Monoclinic Ba2Ir2Al7In from first principles

Ba2Ir2Al7In was modelled from BaIrIn4 (Pmma) by replacing 87.5% of the In by Al in an ordered pattern.

r2SCAN: meta-GGA DFT, gave the structure
PBEsol: plane-wave DFT, relaxed for itself
PET-OMat-S: machine-learned potential, relaxed for itself
HISS: hybrid DFT, relaxed for itself

Computing times, on virtual CPUs of a shared Intel Xeon server
Method | k-points | One run
r2SCAN | 4×7×4 | 3.6 min on 1 CPU
PBEsol | 4×7×4 | 2.9 min on 1 CPU
HSE06 | 4×7×4 | 2.6 min on 4 CPUs
HISS | 4×7×4 | 2.4 min on 4 CPUs
PET-OMat-S | n/a | under 1 s on 1 CPU
One run is the wall time to compute the 12-atom cell from scratch, at fixed geometry with those k-points, plus any analysis of its bands, orbitals and charges, which differs between methods.

HISS tends to make a metal's bands too wide and its moments too large, so a GGA is often nearer to measurement. HISS is a doubly range-separated hybrid on PBE, with exact exchange only at middle range. The density of states is a broadened average over interpolated bands, and can be 20% or more from the value at the Fermi level itself.

The crystal is monoclinic (P2/m). Its primitive cell in POSCAR format:
Ba2Ir2Al7In
1.0
8.2524 0 0.3012
0 4.136 0
0.2759 0 7.8591
Al In Ba Ir
7 1 2 2
Direct
0 0 0
0.2317 0.5 0.0402
0.7683 0.5 0.9598
0.0693 0.5 0.7467
0.9307 0.5 0.2533
0.409 0.5 0.7158
0.591 0.5 0.2842
0.5 0 0
0.244 0 0.3926
0.756 0 0.6074
0.246 0 0.8233
0.754 0 0.1767

At 0 K, PBEsol finds no imaginary vibration at the zone centre. Its r2SCAN energy of mixing from BaIrIn4 and BaIrAl4 in the Pmma structure is +60 meV/atom.

Property | r2SCAN | PBEsol | PET-OMat-S | HISS
Formation energy (eV/atom) | −0.528 | −0.463 | −0.452 | n/a
Volume per atom (Å³) | 22.33 | 21.47 | 22.42 | 21.82
Bulk modulus (GPa) | n/a | 60 | 55 | n/a
Density of states within 0.4 eV of E_F (states/eV per atom) | 0.30 | 0.33 | n/a | 0.25
Shear modulus (GPa) | n/a | 35 | 40 | n/a
Debye temperature from elasticity (K) | n/a | 282 | 302 | n/a

It has no band gap in r2SCAN, and the states at the Fermi level are mainly Al p. It has none in HSE06 or HISS either. With 5×9×5 k-points in place of 4×7×4, r2SCAN gives a density of states within 0.4 eV of E_F of 0.33 states/eV per atom.